Tetragonal TiCu6Ga from first principles

The starting structure is that of TiNi6Ga (P4/mmm), with Ni replaced by Cu.

The geometry is from PBE (VASP, 500 eV cutoff) under symmetry constraints. Single-point runs followed with r2SCAN (GPAW). Values from the machine-learned potential SevenNet-l3i5 and LDA (GPAW) follow a separate relaxation.

Computing times, on virtual CPUs of a shared server
Method | k-points | One run
PBE (VASP) | 9×9×5 | not given
LDA (GPAW) | 9×9×5 | 3.1 min on 2 CPUs
r2SCAN (GPAW) | 9×9×5 | 2.2 min on 8 CPUs
SevenNet-l3i5 | n/a | under 1 s on 1 CPU
One run is the wall time to compute the 8-atom cell from scratch, at fixed geometry with those k-points, plus any analysis of its bands, orbitals and charges, which differs between methods.

The density of states is a broadened average over interpolated bands, and can be 20% or more from the value at the Fermi level itself. The k-mesh alone can make changes of about 3% in the density of states, so its trend here is hardly resolved.

Property | Method and value
Formation energy (eV/atom) | PBE gives −0.035, SevenNet-l3i5 gives −0.067, LDA gives −0.049
Volume per atom (Å³) | PBE gives 13.00, SevenNet-l3i5 gives 12.83, LDA gives 11.97
Bulk modulus (GPa) | PBE gives 129, SevenNet-l3i5 gives 137
Density of states at E_F (states/eV per atom) | PBE gives 0.62, r2SCAN gives 0.54, LDA gives 0.55
Shear modulus (GPa) | PBE gives 36, SevenNet-l3i5 gives 33
Highest phonon at Γ (cm⁻¹) | PBE gives 248, SevenNet-l3i5 gives 242

It has no band gap in PBE, and the states at the Fermi level are mainly Ti d and Cu d.

At 0 K, PBE finds no imaginary vibration at the zone centre.

The crystal is tetragonal (P4/mmm). Its primitive cell in POSCAR format:
TiCu6Ga
1.0
0 3.8218 0
0 0 3.8218
7.1178 0 0
Ti Cu Ga
1 6 1
Direct
0 0 0.5
0.5 0.5 0
0.5 0.5 0.5
0.5 0 0.247
0.5 0 0.753
0 0.5 0.247
0 0.5 0.753
0 0 0